Crystal record: MgInGaTe4 (I-4)

The starting structure is a calculated one, made by putting other elements into a structure from the Materials Project or the Crystallography Open Database and relaxing it with the learned potential PET-OMat.

We optimised the atoms and lattice with plane-wave PBEsol in VASP, keeping the symmetry. We then ran the hybrid HSE06 (VASP) on the result. For comparison we relaxed it with the machine-learned potential MACE-MPA-0.

Computing times, on virtual CPUs of a shared Intel Xeon server
Method | k-points | One run
PBEsol (VASP) | 8×8×8 | not given
r2SCAN (GPAW) | 8×8×8 | 8.3 min on 8 CPUs
mTASK (VASP) | 8×8×8 | not given
HSE06 (VASP) | 5×5×5 | not given
MACE-MPA-0 | n/a | under 1 s on 1 CPU
One run is the wall time to compute the 7-atom cell from scratch, at fixed geometry with those k-points, plus any analysis of its bands, orbitals and charges, which differs between methods.

Spin-orbit coupling is left out of the properties listed below, though the crystal holds Te.

Band gap (eV): PBEsol gives 1.19, HSE06 gives 1.96
Formation energy (eV/atom): PBEsol gives −0.436, MACE-MPA-0 gives −0.521
Volume per atom (Å³): PBEsol gives 32.67, MACE-MPA-0 gives 34.87
Bulk modulus (GPa): MACE-MPA-0 gives 27
Harmonic-mean hole mass (m_e): PBEsol gives 0.24

In PBEsol the gap is direct; the valence edge is mainly Te p; the conduction edge is mainly Te p, In s and Te s. The hybrid DD-r2SCANH in the program VASP has no result, as it needs a permittivity, and no sound one was reached.

At 0 K, MACE-MPA-0 finds no imaginary vibration in a supercell of 56 atoms.

The crystal is tetragonal (I-4). Its primitive cell in extended XYZ format, in Å:
7
Lattice="-3.0651 3.0651 6.0854 3.0651 -3.0651 6.0854 3.0651 3.0651 -6.0854" pbc="T T T"
Mg 0 0 0
Ga 0 0 6.085
In 3.065 0 3.043
Te 1.639 -1.271 7.711
Te 1.794 1.426 -1.625
Te 1.426 4.336 1.625
Te 1.271 1.639 4.46

Mg has 4 Te at 2.81 Å; In has 4 Te at 2.81 Å; Ga has 4 Te at 2.63 Å.